Relaxed structures: CuSn2ZnO4

In CuSn2ZnO4, every Cu atom was replaced by Mg, Ge or Hg. Each began in the structure of CuSn2ZnO4, and the atoms and the lattice relaxed within its symmetry.

CuSn2ZnO4 (P4mm), unstable to distortion according to a learned potential, relaxed in optB88-vdW (CP2K):
{"group": "P4mm", "cell": {"a": 3.909, "c": 9.027}, "sites": [["Cu", "1a", 0, 0, 0.5686], ["O", "2c", 0, 0.5, 0.0139], ["O", "2c", 0, 0.5, 0.5271], ["Sn", "1b", 0.5, 0.5, 0.3959], ["Sn", "1b", 0.5, 0.5, 0.8839], ["Zn", "1a", 0, 0, 0.0697]]}

GeSn2ZnO4 (P4mm), unstable to distortion according to a learned potential, relaxed in optB88-vdW (CP2K):
{"group": "P4mm", "cell": {"a": 3.863, "c": 9.578}, "sites": [["Ge", "1a", 0, 0, 0.6183], ["O", "2c", 0, 0.5, 0.0062], ["O", "2c", 0, 0.5, 0.5137], ["Sn", "1b", 0.5, 0.5, 0.3907], ["Sn", "1b", 0.5, 0.5, 0.8858], ["Zn", "1a", 0, 0, 0.0654]]}

HgSn2ZnO4 (P4mm), unstable to distortion according to a learned potential, relaxed in rev-vdW-DF2 (VASP):
{"group": "P4mm", "cell": {"a": 3.922, "c": 8.89}, "sites": [["Hg", "1a", 0, 0, 0.6317], ["O", "2c", 0, 0.5, 0.0122], ["O", "2c", 0, 0.5, 0.4969], ["Sn", "1b", 0.5, 0.5, 0.383], ["Sn", "1b", 0.5, 0.5, 0.8911], ["Zn", "1a", 0, 0, 0.0761]]}

HgSn2ZnO4 (P4mm), unstable to distortion according to a learned potential, relaxed in optB88-vdW (CP2K):
{"group": "P4mm", "cell": {"a": 3.982, "c": 9.096}, "sites": [["Hg", "1a", 0, 0, 0.6234], ["O", "2c", 0, 0.5, 0.0162], ["O", "2c", 0, 0.5, 0.4952], ["Sn", "1b", 0.5, 0.5, 0.3808], ["Sn", "1b", 0.5, 0.5, 0.8957], ["Zn", "1a", 0, 0, 0.0774]]}
